Relaxed structures: Sr2VO4

In Sr2VO4, every V atom was replaced by Mn, Zr or Mo. Each began in the structure of Sr2VO4, and the atoms and the lattice relaxed within its symmetry.

Sr2ZrO4 (I4/mmm), held on the lattice of Sr2VO4, relaxed in PBEsol (VASP):
{"group": "I4/mmm", "cell": {"a": 3.783, "c": 12.594}, "sites": [["O", "4c", 0, 0.5, 0], ["O", "4e", 0, 0, 0.1673], ["Sr", "4e", 0, 0, 0.3504], ["Zr", "2a", 0, 0, 0]]}
